Relaxed structures: Rb3CrH6

One point defect at a time was put into Rb3CrH6: Cr vacancy; Rb vacancy (6-fold site); Rb vacancy (12-fold site). The perfect cell has 40 atoms. Its lattice was held, and the atoms relaxed.

A neutral Cr vacancy in Rb3CrH6 (Fm-3m), 40-atom cell, spin-polarized, relaxed in PBEsol:
39
Lattice="0 0 8.7324 8.7324 0 0 0 8.7324 0" pbc="T T T"
Rb 4.491 4.275 0.761
H 4.47 8.689 1.624
H 0.089 4.255 1.671
Rb 6.866 1.824 1.862
Rb 6.679 6.774 2.049
Rb 2.104 1.997 2.053
Rb 2.136 6.663 2.146
H 0.125 8.655 2.536
H 5.172 3.017 3.579
Rb 4.481 0.227 4.246
Rb 7.979 4.273 4.237
H 2.481 4.429 4.215
H 3.128 4.892 4.175
H 4.494 6.096 4.22
H 0.13 1.706 4.259
H 0.08 6.93 4.291
Cr 0.097 8.687 4.286
H 1.831 8.689 4.296
H 7.104 8.687 4.258
H 4.545 4.891 5.597
H 0.061 8.717 6.009
H 4.502 4.44 6.252
Rb 2.27 6.55 6.455
Rb 6.671 2 6.619
Rb 2.149 2.136 6.58
Rb 6.579 6.661 6.591
H 0.066 4.321 6.896
H 4.43 8.69 6.897
H 4.467 1.708 8.599
H 0.115 2.545 8.612
H 7.056 4.255 8.638
H 4.436 6.931 8.648
Rb 0.155 8.59 8.57
Cr 4.441 8.688 8.63
H 6.191 8.656 8.602
Cr 0.074 4.294 8.654
H 1.832 4.32 8.663
H 0.022 6.02 8.704
H 2.717 8.718 8.667

A neutral Rb vacancy (6-fold site) in Rb3CrH6 (Fm-3m), 40-atom cell, spin-polarized, relaxed in PBEsol:
{"group": "Pm-3m", "cell": {"a": 8.732}, "sites": [["Cr", "1b", 0.5, 0.5, 0.5], ["Cr", "3d", 0, 0, 0.5], ["H", "6e", 0, 0, 0.303], ["H", "6f", 0.3035, 0.5, 0.5], ["H", "12h", 0, 0.1967, 0.5], ["Rb", "3c", 0, 0.5, 0.5], ["Rb", "8g", 0.2349, 0.2349, 0.2349]]}

A neutral Rb vacancy (12-fold site) in Rb3CrH6 (Fm-3m), 40-atom cell, spin-polarized, relaxed in PBEsol:
{"group": "P-43m", "cell": {"a": 8.732}, "sites": [["Cr", "4e", 0.2587, 0.2587, 0.2587], ["H", "12i", 0.063, 0.2663, 0.2663], ["H", "12i", 0.2579, 0.2579, 0.456], ["Rb", "1b", 0.5, 0.5, 0.5], ["Rb", "3c", 0, 0.5, 0.5], ["Rb", "3d", 0, 0, 0.5], ["Rb", "4e", 0.2318, 0.2318, 0.7682]]}
